Orthorhombic Ta4W3Ru from first principles

Ta4W3Ru was built from Ta4W3Ru (Pmmm) by rearranging the Ru and W atoms into a pattern of space group Fmmm.

We optimised the atoms and lattice with plane-wave r2SCAN in VASP, keeping the symmetry. For comparison we relaxed it with the machine-learned potential MACE-MPA-0.

Computing times, on virtual CPUs of a shared Intel Xeon server
Method | k-points | One run
r2SCAN (VASP) | 6×6×6 | 3.9 min on 12 CPUs
MACE-MPA-0 | n/a | under 1 s on 1 CPU
One run is the wall time to compute the 16-atom cell from scratch, at fixed geometry with those k-points, plus any analysis of its bands, orbitals and charges, which differs between methods.

The density of states is a broadened average over interpolated bands, and can be 20% or more from the value at the Fermi level itself. The k-mesh alone can make changes of about 3% in the density of states, so its trend here is hardly resolved.

The crystal is orthorhombic, Fmmm (No. 69), with a = 6.425 Å, b = 9.087 Å, c = 18.174 Å. Its sites are Ru 8i (0, 0, 0.1248); W 8i (0, 0, 0.3747), 8h (0, 0.252, 0), 8c (0, 1/4, 1/4); Ta 16j (1/4, 1/4, 0.1249), 8g (0.250, 0, 0), 8d (1/4, 0, 1/4).

Property | r2SCAN | MACE-MPA-0
Formation energy (eV/atom) | −0.225 | −0.202
Volume per atom (Å³) | 16.58 | 16.82
Bulk modulus (GPa) | n/a | 284
Density of states within 0.4 eV of E_F (states/eV per atom) | 0.46 | n/a

It has no band gap in r2SCAN, and the states at the Fermi level are mainly W d and Ta d.

At 0 K, MACE-MPA-0 finds no imaginary vibration in a supercell of 64 atoms.